Relaxed structures: La3YO6

Biaxial strain was applied to La3YO6 in the (001) plane. Positive strain is tensile. Indices refer to the conventional cell of the ordered crystal (Cm). The atoms and the rest of the lattice relaxed, so that the only stress is the imposed one.

La3YO6 (Cm), -2% biaxial strain in the (001) plane, relaxed in PBEsol (VASP):
{"group": "Cm", "cell": {"a": 13.352, "b": 3.781, "c": 6.741, "beta": 119.33}, "sites": [["La", "2a", 0.1187, 0.5, 0.2807], ["La", "2a", 0.3807, 0, 0.7117], ["La", "2a", 0.3824, 0.5, 0.2233], ["O", "2a", 0.0049, 0, 0.9825], ["O", "2a", 0.1672, 0, 0.5146], ["O", "2a", 0.1759, 0.5, 0.9988], ["O", "2a", 0.3161, 0.5, 0.4787], ["O", "2a", 0.326, 0, 0.994], ["O", "2a", 0.4973, 0, 0.5147], ["Y", "2a", 0.1308, 0, 0.8009]]}

La3YO6 (Cm), -1% biaxial strain in the (001) plane, relaxed in PBEsol (VASP):
{"group": "Cm", "cell": {"a": 13.487, "b": 3.82, "c": 6.69, "beta": 119.11}, "sites": [["La", "2a", 0.12, 0.5, 0.2845], ["La", "2a", 0.381, 0, 0.711], ["La", "2a", 0.3812, 0.5, 0.2203], ["O", "2a", 0.0048, 0, 0.9839], ["O", "2a", 0.1684, 0, 0.5156], ["O", "2a", 0.1757, 0.5, 0.9977], ["O", "2a", 0.3163, 0.5, 0.4805], ["O", "2a", 0.3245, 0, 0.9932], ["O", "2a", 0.4966, 0, 0.5108], ["Y", "2a", 0.1314, 0, 0.8027]]}

La3YO6 (Cm), +1% biaxial strain in the (001) plane, relaxed in PBEsol (VASP):
{"group": "Cm", "cell": {"a": 13.744, "b": 3.897, "c": 6.593, "beta": 118.59}, "sites": [["La", "2a", 0.1188, 0.5, 0.9467], ["La", "2a", 0.1206, 0, 0.4565], ["La", "2a", 0.378, 0, 0.0468], ["O", "2a", 0.0052, 0.5, 0.5139], ["O", "2a", 0.1777, 0.5, 0.3479], ["O", "2a", 0.1834, 0, 0.8507], ["O", "2a", 0.3242, 0, 0.6442], ["O", "2a", 0.33, 0.5, 0.1765], ["O", "2a", 0.4951, 0.5, 0.976], ["Y", "2a", 0.367, 0.5, 0.5409]]}

La3YO6 (Cm), +2% biaxial strain in the (001) plane, relaxed in PBEsol (VASP):
{"group": "Cm", "cell": {"a": 13.818, "b": 3.935, "c": 6.545, "beta": 117.88}, "sites": [["La", "2a", 0.1188, 0.5, 0.9455], ["La", "2a", 0.1213, 0, 0.4557], ["La", "2a", 0.3771, 0, 0.048], ["O", "2a", 0.0063, 0.5, 0.5124], ["O", "2a", 0.1787, 0.5, 0.3495], ["O", "2a", 0.1834, 0, 0.8522], ["O", "2a", 0.3239, 0, 0.643], ["O", "2a", 0.3296, 0.5, 0.1759], ["O", "2a", 0.4948, 0.5, 0.9762], ["Y", "2a", 0.3659, 0.5, 0.5416]]}

La3YO6 (Cm), +2% biaxial strain in the (001) plane, other dimensions held, relaxed in PBEsol (VASP):
{"group": "Cm", "cell": {"a": 13.755, "b": 3.935, "c": 6.672, "beta": 118.33}, "sites": [["La", "2a", 0.1223, 0.5, 0.9555], ["La", "2a", 0.3791, 0.5, 0.54], ["La", "2a", 0.381, 0, 0.053], ["O", "2a", 0.0066, 0, 0.0288], ["O", "2a", 0.1682, 0, 0.8213], ["O", "2a", 0.1768, 0.5, 0.3572], ["O", "2a", 0.3159, 0.5, 0.148], ["O", "2a", 0.3233, 0, 0.6539], ["O", "2a", 0.4921, 0, 0.4814], ["Y", "2a", 0.1347, 0, 0.4609]]}
